BaZnIn6 (P4/mmm)

The starting structure is a calculated one from the Alexandria database (agm003771257).

Our DFT code relaxed the cell in r2SCAN, with our DFT code's soft PAW datasets, plane waves to 500 eV, Gaussian smearing of 0.1 eV. A copy was also relaxed with the hybrid HSE06 (our DFT code), PBEsol (our DFT code) and the hybrid HISS+SOC (our DFT code).

Computing times, on virtual CPUs of a shared AMD EPYC server
Method | k-points | One run
r2SCAN (our DFT code) | 8×8×5 | 71 s on 1 CPU
r2SCAN (VASP) | 8×8×5 | not given
PBEsol (our DFT code) | 8×8×5 | 32 s on 1 CPU
r2SCAN+SOC (our DFT code) | 8×8×5 | 80 s on 8 CPUs
mTASK (VASP) | 8×8×5 | not given
HSE06 (our DFT code) | 7×7×4 | 48 s on 6 CPUs
HISS+SOC (our DFT code) | 7×7×4 | 1.7 min on 16 CPUs
One run is the wall time to compute the 8-atom cell from scratch, at fixed geometry with those k-points, plus any analysis of its bands, orbitals and charges, which differs between methods.

HSE06 tends to make a metal's bands too wide and its moments too large, so a GGA is often nearer to measurement. HISS+SOC tends to make a metal's bands too wide and its moments too large, so a GGA is often nearer to measurement. HISS is a doubly range-separated hybrid on PBE, with exact exchange only at middle range. The density of states is a broadened average over interpolated bands, and can be 20% or more from the value at the Fermi level itself.

{"space_group": "P4/mmm (No. 123)", "abc_angstrom": [5.028, 5.028, 8.765], "angles": [90, 90, 90], "sites": [["Zn", "1b", 0, 0, 0.5], ["In", "2h", 0.5, 0.5, 0.16], ["In", "4i", 0, 0.5, 0.3327], ["Ba", "1a", 0, 0, 0]]}

At 0 K, PBEsol finds a vibration that is very soft or unstable.

Property | r2SCAN | HSE06 | PBEsol | HISS+SOC
Formation energy (eV/atom) | −0.318 | −0.274 | −0.232 | n/a
Volume per atom (Å³) | 27.70 | 27.91 | 26.86 | 27.41
Density of states at E_F (states/eV per atom) | 0.29 | 0.25 | 0.30 | 0.22
Highest phonon at Γ (cm⁻¹) | n/a | n/a | 175 | n/a

It has no band gap in r2SCAN. It has none in HSE06 or HISS+SOC either.